Relaxed structures: Co3Pt

In Co3Pt, every Pt atom was replaced by Mn, Ru or Pd. Each began in the structure of Co3Pt, and the atoms and the lattice relaxed within its symmetry.

Co3Pt (P-6m2), spin-polarized, relaxed in BEEF-vdW (VASP):
{"group": "P-6m2", "cell": {"a": 2.643, "c": 8.301}, "sites": [["Co", "1b", 0, 0, 0.5], ["Co", "2i", "2/3", "1/3", 0.2667], ["Pt", "1a", 0, 0, 0]]}

Co3Pt (P-6m2), spin-polarized, relaxed in LDA (GPAW):
{"group": "P-6m2", "cell": {"a": 2.569, "c": 8.082}, "sites": [["Co", "1b", 0, 0, 0.5], ["Co", "2i", "2/3", "1/3", 0.2671], ["Pt", "1a", 0, 0, 0]]}

Co3Pt (P-6m2), spin-polarized, relaxed in r2SCAN+rVV10 (VASP):
{"group": "P-6m2", "cell": {"a": 2.615, "c": 8.183}, "sites": [["Co", "1b", 0, 0, 0.5], ["Co", "2i", "2/3", "1/3", 0.2673], ["Pt", "1a", 0, 0, 0]]}

Co3Mn (P-6m2), spin-polarized, relaxed in BEEF-vdW (VASP) (doubtful):
{"group": "P-6m2", "cell": {"a": 2.495, "c": 8.03}, "sites": [["Co", "1b", 0, 0, 0.5], ["Co", "2i", "2/3", "1/3", 0.2484], ["Mn", "1a", 0, 0, 0]]}

Co3Mn (P-6m2), spin-polarized, relaxed in LDA (GPAW) (doubtful):
{"group": "P-6m2", "cell": {"a": 2.423, "c": 7.734}, "sites": [["Co", "1b", 0, 0, 0.5], ["Co", "2i", "2/3", "1/3", 0.2454], ["Mn", "1a", 0, 0, 0]]}

Co3Mn (P-6m2), spin-polarized, relaxed in r2SCAN+rVV10 (VASP) (doubtful):
{"group": "P-6m2", "cell": {"a": 2.557, "c": 8.062}, "sites": [["Co", "1b", 0, 0, 0.5], ["Co", "2i", "2/3", "1/3", 0.2607], ["Mn", "1a", 0, 0, 0]]}

Co3Ru (P-6m2), spin-polarized, relaxed in BEEF-vdW (VASP):
{"group": "P-6m2", "cell": {"a": 2.594, "c": 8.133}, "sites": [["Co", "1b", 0, 0, 0.5], ["Co", "2i", "2/3", "1/3", 0.2579], ["Ru", "1a", 0, 0, 0]]}

Co3Pd (P-6m2), spin-polarized, relaxed in BEEF-vdW (VASP):
{"group": "P-6m2", "cell": {"a": 2.623, "c": 8.309}, "sites": [["Co", "1b", 0, 0, 0.5], ["Co", "2i", "2/3", "1/3", 0.2657], ["Pd", "1a", 0, 0, 0]]}

Co3Pd (P-6m2), spin-polarized, relaxed in r2SCAN+rVV10 (VASP):
{"group": "P-6m2", "cell": {"a": 2.586, "c": 8.194}, "sites": [["Co", "1b", 0, 0, 0.5], ["Co", "2i", "2/3", "1/3", 0.2657], ["Pd", "1a", 0, 0, 0]]}

Co3Mn (P-6m2), held on the lattice of Co3Pt, spin-polarized, relaxed in PBEsol (VASP) (doubtful):
{"group": "P-6m2", "cell": {"a": 2.593, "c": 8.139}, "sites": [["Co", "1b", 0, 0, 0.5], ["Co", "2i", "2/3", "1/3", 0.2587], ["Mn", "1a", 0, 0, 0]]}

Co3Mn (P-6m2), held on the lattice of Co3Pt, spin-polarized, relaxed in BEEF-vdW (VASP):
{"group": "P-6m2", "cell": {"a": 2.643, "c": 8.301}, "sites": [["Co", "1b", 0, 0, 0.5], ["Co", "2i", "2/3", "1/3", 0.2594], ["Mn", "1a", 0, 0, 0]]}

Co3Mn (P-6m2), held on the lattice of Co3Pt, spin-polarized, relaxed in r2SCAN+rVV10 (VASP):
{"group": "P-6m2", "cell": {"a": 2.615, "c": 8.183}, "sites": [["Co", "1b", 0, 0, 0.5], ["Co", "2i", "2/3", "1/3", 0.2622], ["Mn", "1a", 0, 0, 0]]}
